Crystal record: FeCo2Sb (I4/mmm)

This crystal was derived from FeRh2Sb (I4/mmm) by replacing Rh by Co.

PBEsol: plane-wave DFT, gave the structure
SevenNet-l3i5: machine-learned potential, relaxed for itself

Computing times, on virtual CPUs of a shared Intel Xeon server
Method | k-points | One run
PBEsol | 12×12×12 | 2.6 min on 1 CPU
HSE06 | 10×10×10 | 2.3 min on 12 CPUs
HSE12s | 10×10×10 | 2 min on 12 CPUs
SevenNet-l3i5 | n/a | under 1 s on 1 CPU
PBEsol+DMFT (w2dynamics) | 14×14×14 | not given
One run is the wall time to compute the 4-atom cell from scratch, at fixed geometry with those k-points, plus any analysis of its bands, orbitals and charges, which differs between methods. DMFT's k-points and times are for primitive cells, which can have fewer atoms, and one run covers its bands and all the iterations of its loop.

The Fermi velocity is from interpolated bands, which at times puts it 10 to 20% too low. The density of states is a broadened average over interpolated bands, and can be 20% or more from the value at the Fermi level itself. Bulk FeCo2Sb was computed with parallel spins. At its relaxed geometry under PBEsol, one antiparallel start ends about 55 meV per magnetic atom higher, and no other order was tried. A review of the runs doubts the spin moment per atom, volume per atom and density of states from HSE12s, as this method may have relaxed the cell to another structure than the given one. A review of the runs doubts the spin moment per atom, volume per atom and density of states from HSE12s, as the cell may not be fully relaxed.

Formation energy (eV/atom): PBEsol gives 0.030, SevenNet-l3i5 gives −0.085
Spin moment per atom (μB): PBEsol gives 1.15
Volume per atom (Å³): PBEsol gives 12.64, SevenNet-l3i5 gives 13.33
Bulk modulus (GPa): PBEsol gives 181, SevenNet-l3i5 gives 161
Density of states at E_F (states/eV per atom): PBEsol gives 1.01
Shear modulus (GPa): PBEsol gives 61, SevenNet-l3i5 gives 32
Debye temperature from elasticity (K): PBEsol gives 361, SevenNet-l3i5 gives 264
Highest phonon at Γ (cm⁻¹): PBEsol gives 240, SevenNet-l3i5 gives 190
Mean Fermi velocity (10⁵ m/s): PBEsol gives 2.6

It has no band gap in PBEsol, and the states at the Fermi level are mainly Fe d and Co d. r2SCAN in a DFT program has no result, as it relaxes the crystal to another structure. Dynamical mean-field theory (PBEsol+DMFT in w2dynamics; U = 7.3 eV and J = 0.88 eV on Co d; U = 6.6 eV and J = 0.82 eV on Fe d; a static U of 2 eV on Sb p) describes the paramagnet at 600 K. Such results depend on U and J, and some true Mott insulators stay metals. The paramagnet is a bad metal, in which d electrons of Fe scatter too strongly to form quasiparticles, so it has no mass enhancement. It has unscreened d moments of up to 2.4 μB.

At 0 K, PBEsol finds no imaginary vibration at the zone centre. The hybrid HSE06 in a DFT program relaxes the crystal into a higher symmetry, or very nearly so. In PBEsol it is unstable against its elements.

The crystal is tetragonal (I4/mmm). Its primitive cell in extended XYZ format, in Å:
4
Lattice="-1.9463 1.9463 3.3358 1.9463 -1.9463 3.3358 1.9463 1.9463 -3.3358" pbc="T T T"
Fe 0 0 0
Co 0 1.946 1.668
Co 1.946 0 1.668
Sb 0 0 3.336